Relaxed structures: WCu

Biaxial strain was applied to WCu in the (100) plane. Positive strain is tensile. The atoms and the rest of the lattice relaxed, so that the only stress is the imposed one.

WCu (P4/nmm), -1.6% biaxial strain in the (100) plane, relaxed in PBEsol (VASP):
{"group": "Pmmn", "origin": 2, "cell": {"a": 3.126, "b": 3.241, "c": 5.407}, "sites": [["Cu", "2b", 0.25, 0.75, 0.1034], ["W", "2b", 0.25, 0.75, 0.6239]]}

WCu (P4/nmm), -0.8% biaxial strain in the (100) plane, relaxed in PBEsol (VASP):
{"group": "Pmmn", "origin": 2, "cell": {"a": 3.152, "b": 3.208, "c": 5.451}, "sites": [["Cu", "2b", 0.25, 0.75, 0.1032], ["W", "2b", 0.25, 0.75, 0.6237]]}

WCu (P4/nmm), +0.8% biaxial strain in the (100) plane, relaxed in PBEsol (VASP):
{"group": "Pmmn", "origin": 2, "cell": {"a": 3.149, "b": 3.202, "c": 5.539}, "sites": [["Cu", "2b", 0.25, 0.75, 0.1029], ["W", "2b", 0.25, 0.75, 0.6228]]}

WCu (P4/nmm), +1.6% biaxial strain in the (100) plane, relaxed in PBEsol (VASP):
{"group": "Pmmn", "origin": 2, "cell": {"a": 3.12, "b": 3.228, "c": 5.583}, "sites": [["Cu", "2b", 0.25, 0.75, 0.1029], ["W", "2b", 0.25, 0.75, 0.6223]]}

WCu (P4/nmm), +1.6% biaxial strain in the (100) plane, other dimensions held, relaxed in PBEsol (VASP):
{"group": "Pmmn", "origin": 2, "cell": {"a": 3.177, "b": 3.228, "c": 5.583}, "sites": [["Cu", "2b", 0.25, 0.75, 0.1031], ["W", "2b", 0.25, 0.75, 0.6213]]}
